Relaxed structures: WMoS4

In a sheet of WMoS4, one Mo atom in 6 was replaced by Sc or V. All runs used one cell of 36 atoms, in which the atoms and the in-plane lattice relaxed.

A sheet of WMoS4, relaxed in r2SCAN:
36
Lattice="-5.5141 9.5493 0 -5.5141 -9.5493 0 0 0 16.1603" pbc="T T F"
S -7.343 -6.366 6.523
S -4.593 -4.775 6.526
S -7.343 -3.183 6.523
S -10.107 -1.592 6.526
S -4.593 -1.592 6.526
S -7.343 0 6.523
S -1.829 0 6.523
S -10.107 1.592 6.526
S -4.593 1.592 6.526
S -7.343 3.183 6.523
S -4.593 4.775 6.526
S -7.343 6.366 6.523
W -5.515 -6.366 8.08
Mo -8.259 -4.775 8.08
W -5.515 -3.183 8.08
Mo -8.259 -1.592 8.08
Mo -2.745 -1.592 8.08
W -5.515 0 8.08
W -0.001 0 8.08
Mo -8.259 1.592 8.08
Mo -2.745 1.592 8.08
W -5.515 3.183 8.08
Mo -8.259 4.775 8.08
W -5.515 6.366 8.08
S -7.343 -6.366 9.637
S -4.593 -4.775 9.634
S -7.343 -3.183 9.637
S -10.107 -1.592 9.634
S -4.593 -1.592 9.634
S -7.343 0 9.637
S -1.829 0 9.637
S -10.107 1.592 9.634
S -4.593 1.592 9.634
S -7.343 3.183 9.637
S -4.593 4.775 9.634
S -7.343 6.366 9.637

A sheet of WMoS4, relaxed in r2SCAN+rVV10:
36
Lattice="-5.4941 9.515 0 -5.4941 -9.515 0 0 0 16.1603" pbc="T T F"
S -7.317 -6.343 6.52
S -4.576 -4.757 6.523
S -7.317 -3.172 6.52
S -10.07 -1.586 6.523
S -4.576 -1.586 6.523
S -7.317 0 6.52
S -1.822 0 6.52
S -10.07 1.586 6.523
S -4.576 1.586 6.523
S -7.317 3.172 6.52
S -4.576 4.757 6.523
S -7.317 6.343 6.52
W -5.495 -6.343 8.08
Mo -8.23 -4.757 8.08
W -5.495 -3.172 8.08
Mo -8.23 -1.586 8.08
Mo -2.735 -1.586 8.08
W -5.495 0 8.08
W -0.001 0 8.08
Mo -8.23 1.586 8.08
Mo -2.735 1.586 8.08
W -5.495 3.172 8.08
Mo -8.23 4.757 8.08
W -5.495 6.343 8.08
S -7.317 -6.343 9.64
S -4.576 -4.757 9.637
S -7.317 -3.172 9.64
S -10.07 -1.586 9.637
S -4.576 -1.586 9.637
S -7.317 0 9.64
S -1.822 0 9.64
S -10.07 1.586 9.637
S -4.576 1.586 9.637
S -7.317 3.172 9.64
S -4.576 4.757 9.637
S -7.317 6.343 9.64

Sc substituting for Mo in a sheet of WMoS4, 1 in 6, relaxed in r2SCAN:
36
Lattice="-5.5866 9.6742 0 -5.5866 -9.6742 0 0 0 16.1603" pbc="T T F"
S -4.792 -8.062 6.537
S -4.634 -4.878 6.547
S -7.405 -3.274 6.529
S -4.623 -1.67 6.531
S -10.221 -1.571 6.547
S -7.367 -0.117 6.538
S -1.913 0.002 6.528
S -1.913 3.223 6.528
S -7.367 3.342 6.538
S -4.623 4.895 6.531
S -7.405 6.498 6.529
S -4.7 1.612 6.551
W -5.672 -6.452 8.08
Mo -8.366 -4.836 8.08
W -5.562 -3.269 8.08
Mo -8.323 -1.681 8.08
Mo -2.78 -1.613 8.08
W -5.548 -0.08 8.08
W -0.085 0.002 8.08
Sc -8.38 1.612 8.08
Mo -2.832 1.612 8.08
W -5.548 3.304 8.08
Mo -8.323 4.906 8.08
W -5.562 6.494 8.08
S -4.792 -8.062 9.624
S -4.634 -4.878 9.613
S -7.405 -3.274 9.632
S -4.623 -1.67 9.629
S -10.221 -1.571 9.613
S -7.367 -0.117 9.623
S -1.913 0.002 9.632
S -4.7 1.612 9.61
S -1.913 3.223 9.632
S -7.367 3.342 9.623
S -4.623 4.895 9.629
S -7.405 6.498 9.632

Sc substituting for Mo in a sheet of WMoS4, 1 in 6, relaxed in PBEsol:
36
Lattice="-5.5177 9.5564 0 -5.5177 -9.5564 0 0 0 16.1603" pbc="T T F"
S -4.726 -7.964 6.531
S -4.575 -4.815 6.538
S -7.32 -3.232 6.524
S -10.092 -1.556 6.538
S -4.564 -1.646 6.524
S -7.282 -0.113 6.534
S -1.889 0.002 6.524
S -4.635 1.593 6.541
S -1.889 3.184 6.524
S -7.282 3.298 6.534
S -4.564 4.831 6.524
S -7.32 6.417 6.524
W -5.594 -6.37 8.08
Mo -8.265 -4.778 8.08
W -5.493 -3.227 8.08
Mo -8.227 -1.657 8.08
Mo -2.747 -1.593 8.08
W -5.479 -0.07 8.08
W -0.076 -0.001 8.08
Sc -8.277 1.593 8.08
Mo -2.795 1.593 8.08
W -5.479 3.256 8.08
Mo -8.227 4.843 8.08
W -5.493 6.412 8.08
S -4.726 -7.964 9.629
S -4.575 -4.815 9.622
S -7.32 -3.232 9.636
S -10.092 -1.556 9.622
S -4.564 -1.646 9.636
S -7.282 -0.113 9.626
S -1.889 0.002 9.636
S -4.635 1.593 9.619
S -1.889 3.184 9.636
S -7.282 3.298 9.626
S -4.564 4.831 9.636
S -7.32 6.417 9.636

Sc substituting for Mo in a sheet of WMoS4, 1 in 6, relaxed in r2SCAN+rVV10:
36
Lattice="-5.5665 9.6396 0 -5.5665 -9.6396 0 0 0 16.1603" pbc="T T F"
S -4.773 -8.033 6.534
S -4.617 -4.86 6.544
S -7.38 -3.261 6.525
S -4.606 -1.663 6.528
S -10.184 -1.566 6.544
S -7.342 -0.115 6.535
S -1.905 0.002 6.525
S -4.682 1.607 6.547
S -1.905 3.212 6.525
S -7.342 3.328 6.535
S -4.606 4.876 6.528
S -7.38 6.475 6.525
W -5.65 -6.428 8.08
Mo -8.336 -4.819 8.08
W -5.542 -3.257 8.08
Mo -8.294 -1.675 8.08
Mo -2.77 -1.608 8.08
W -5.528 -0.078 8.08
W -0.084 0.001 8.08
Sc -8.35 1.607 8.08
Mo -2.821 1.607 8.08
W -5.528 3.291 8.08
Mo -8.294 4.888 8.08
W -5.542 6.47 8.08
S -4.773 -8.033 9.626
S -4.617 -4.86 9.617
S -7.38 -3.261 9.635
S -4.606 -1.663 9.632
S -10.184 -1.566 9.617
S -7.342 -0.115 9.625
S -1.905 0.002 9.635
S -4.682 1.607 9.613
S -1.905 3.212 9.635
S -7.342 3.328 9.625
S -4.606 4.876 9.632
S -7.38 6.475 9.635

V substituting for Mo in a sheet of WMoS4, 1 in 6, relaxed in r2SCAN:
36
Lattice="-5.5195 9.5585 0 -5.5195 -9.5585 0 0 0 16.1603" pbc="T T F"
S -7.351 -6.371 6.525
S -4.598 -4.785 6.53
S -7.346 -3.184 6.526
S -10.117 -1.587 6.53
S -4.601 -1.589 6.532
S -1.832 -0.001 6.525
S -4.594 1.593 6.528
S -4.601 4.775 6.532
S -7.346 6.371 6.526
S -7.372 0.03 6.557
S -10.073 1.593 6.564
S -7.372 3.156 6.557
W -5.527 -6.373 8.08
Mo -8.268 -4.776 8.08
W -5.516 -3.189 8.08
Mo -8.267 -1.598 8.08
Mo -2.748 -1.596 8.08
W -5.523 0.009 8.08
W -0.007 0 8.08
V -8.256 1.593 8.08
Mo -2.746 1.593 8.08
W -5.523 3.178 8.08
Mo -8.267 4.784 8.08
W -5.516 6.375 8.08
S -7.351 -6.371 9.635
S -4.598 -4.785 9.631
S -7.346 -3.184 9.634
S -10.117 -1.587 9.631
S -4.601 -1.589 9.628
S -7.372 0.03 9.604
S -1.832 -0.001 9.635
S -10.073 1.593 9.596
S -4.594 1.593 9.632
S -7.372 3.156 9.604
S -4.601 4.775 9.628
S -7.346 6.371 9.634

V substituting for Mo in a sheet of WMoS4, 1 in 6, relaxed in PBEsol:
36
Lattice="-5.4365 9.4165 0 -5.4365 -9.4165 0 0 0 16.1603" pbc="T T F"
S -7.238 -6.279 6.513
S -4.524 -4.708 6.515
S -7.244 -3.135 6.513
S -9.961 -1.57 6.515
S -4.527 -1.566 6.514
S -7.266 0.04 6.543
S -1.802 0.001 6.513
S -9.916 1.569 6.544
S -4.524 1.569 6.515
S -7.266 3.099 6.543
S -4.527 4.705 6.514
S -7.244 6.274 6.513
W -5.433 -6.275 8.08
Mo -8.144 -4.709 8.08
W -5.438 -3.136 8.08
Mo -8.146 -1.569 8.08
Mo -2.707 -1.569 8.08
W -10.87 -0.003 8.08
W -5.436 0.003 8.08
V -8.144 1.569 8.08
Mo -2.706 1.569 8.08
W -5.436 3.136 8.08
Mo -8.146 4.708 8.08
W -5.438 6.275 8.08
S -7.238 -6.279 9.647
S -4.524 -4.708 9.645
S -7.244 -3.135 9.648
S -9.961 -1.57 9.645
S -4.527 -1.566 9.646
S -7.266 0.04 9.617
S -1.802 0.001 9.647
S -9.916 1.569 9.616
S -4.524 1.569 9.646
S -7.266 3.099 9.617
S -4.527 4.705 9.646
S -7.244 6.274 9.648

V substituting for Mo in a sheet of WMoS4, 1 in 6, relaxed in r2SCAN+rVV10:
36
Lattice="-5.4991 9.5233 0 -5.4991 -9.5233 0 0 0 16.1603" pbc="T T F"
S -7.324 -6.347 6.521
S -4.581 -4.767 6.526
S -7.319 -3.172 6.522
S -10.08 -1.582 6.526
S -4.585 -1.582 6.528
S -1.825 -0.002 6.521
S -4.575 1.587 6.524
S -4.585 4.756 6.528
S -7.319 6.347 6.522
S -7.346 0.031 6.553
S -10.035 1.587 6.56
S -7.346 3.143 6.553
W -5.507 -6.35 8.08
Mo -8.238 -4.757 8.08
W -5.496 -3.177 8.08
Mo -8.237 -1.593 8.08
Mo -2.739 -1.592 8.08
W -5.503 0.012 8.08
W -0.008 0.001 8.08
V -8.222 1.587 8.08
Mo -2.733 1.587 8.08
W -5.503 3.163 8.08
Mo -8.237 4.768 8.08
W -5.496 6.351 8.08
S -7.324 -6.347 9.639
S -4.581 -4.767 9.634
S -7.319 -3.172 9.639
S -10.08 -1.582 9.634
S -4.585 -1.582 9.632
S -7.346 0.031 9.608
S -1.825 -0.002 9.639
S -10.035 1.587 9.6
S -4.575 1.587 9.637
S -7.346 3.143 9.608
S -4.585 4.756 9.632
S -7.319 6.347 9.639
